Relaxed structures: TaN

One point defect at a time was put into TaN: N vacancy; N interstitial; H interstitial. The perfect cell has 36 atoms. Its lattice was held, and the atoms relaxed.

A neutral N vacancy in TaN (P-6m2), 36-atom cell, relaxed in PBEsol (VASP):
{"group": "R3m", "cell": {"a": 8.778, "c": 17.24}, "sites": [["N", "3a", 0, 0, 0.056], ["N", "3a", 0, 0, 0.2223], ["N", "3a", 0, 0, 0.3889], ["N", "3a", 0, 0, 0.5554], ["N", "3a", 0, 0, 0.7218], ["N", "18c", 0.0001, 0.333, 0.3889], ["N", "18c", 0.0001, 0.3331, 0.8889], ["Ta", "9b", 0.1102, 0.5551, 0.1389], ["Ta", "9b", 0.1105, 0.5552, 0.6393], ["Ta", "9b", 0.1106, 0.5553, 0.3055], ["Ta", "9b", 0.1108, 0.5554, 0.4719], ["Ta", "9b", 0.1108, 0.5554, 0.972], ["Ta", "9b", 0.1109, 0.5554, 0.8056]]}

A neutral N interstitial in TaN (P-6m2), 36-atom cell, relaxed in PBEsol (VASP):
{"group": "R3m", "cell": {"a": 8.778, "c": 17.24}, "sites": [["N", "3a", 0, 0, 0.0493], ["N", "3a", 0, 0, 0.1847], ["N", "3a", 0, 0, 0.2595], ["N", "3a", 0, 0, 0.3945], ["N", "3a", 0, 0, 0.5567], ["N", "3a", 0, 0, 0.723], ["N", "3a", 0, 0, 0.8879], ["N", "18c", 0.0006, 0.3312, 0.7222], ["N", "18c", 0.0016, 0.3368, 0.8889], ["Ta", "9b", 0.1027, 0.5513, 0.9779], ["Ta", "9b", 0.1029, 0.5515, 0.7996], ["Ta", "9b", 0.1104, 0.5552, 0.1409], ["Ta", "9b", 0.1109, 0.5554, 0.6371], ["Ta", "9b", 0.1109, 0.5555, 0.4721], ["Ta", "9b", 0.1111, 0.2222, 0.6389]]}

A neutral H interstitial in TaN (P-6m2), 36-atom cell, relaxed in PBEsol (VASP):
{"group": "R3m", "cell": {"a": 8.778, "c": 17.24}, "sites": [["H", "3a", 0, 0, 0.1931], ["N", "9b", 0.1083, 0.5541, 0.7761], ["N", "9b", 0.1083, 0.5542, 0.9438], ["N", "9b", 0.1109, 0.2217, 0.4432], ["N", "9b", 0.1109, 0.2217, 0.9434], ["N", "9b", 0.1109, 0.2219, 0.7768], ["N", "9b", 0.1109, 0.2219, 0.61], ["Ta", "9b", 0.218, 0.4361, 0.86], ["Ta", "9b", 0.2216, 0.1108, 0.5266], ["Ta", "9b", 0.222, 0.111, 0.3599], ["Ta", "9b", 0.2221, 0.4443, 0.6934], ["Ta", "9b", 0.2222, 0.4443, 0.5267], ["Ta", "9b", 0.2222, 0.1111, 0.6933]]}
